Relaxed structures: ScMoO2

Films of ScMoO2 with (10-10) faces were cut to different thicknesses. Each has the bulk's composition, and bare surfaces. Indices refer to the conventional cell of the ordered crystal (R-3m). The in-plane lattice was held at the bulk's, and all atoms relaxed.

The (10-10) surface of ScMoO2 (R-3m), 3.5 Å film, relaxed in PBEsol:
16
Lattice="3.0223 0 0 0 18.7815 0 0 0 15.6203" pbc="T T F"
O 1.511 17.422 6.344
O 1.511 13.555 6.631
Sc 1.511 6.864 6.666
O 0 5.547 6.895
Mo 1.511 15.631 6.893
Mo 0 3.335 7.411
Sc 0 12.741 7.647
O 0 1.559 7.817
O 1.511 10.962 7.803
Sc 1.511 18.562 7.974
Mo 1.511 9.186 8.209
O 1.511 6.974 8.725
Mo 0 15.672 8.727
Sc 0 5.657 8.955
O 0 17.747 8.989
O 0 13.88 9.276

The (10-10) surface of ScMoO2 (R-3m), 4.4 Å film, relaxed in PBEsol:
20
Lattice="3.0223 0 0 0 18.7815 0 0 0 16.4937" pbc="T T F"
O 1.511 13.802 6.05
O 1.511 17.421 6.589
Mo 1.511 15.649 6.908
Sc 1.511 6.924 7.036
Sc 0 12.914 7.005
O 0 5.605 7.334
O 0 1.323 7.502
O 1.511 11.393 7.534
Mo 0 3.228 7.74
Sc 1.511 0 8.247
Mo 1.511 9.391 8.247
Mo 0 15.554 8.754
O 1.511 7.388 8.96
O 0 17.459 8.992
O 0 13.177 9.16
Sc 0 5.867 9.488
Sc 1.511 11.858 9.457
Mo 1.511 3.132 9.586
O 1.511 1.36 9.904
O 1.511 4.979 10.444
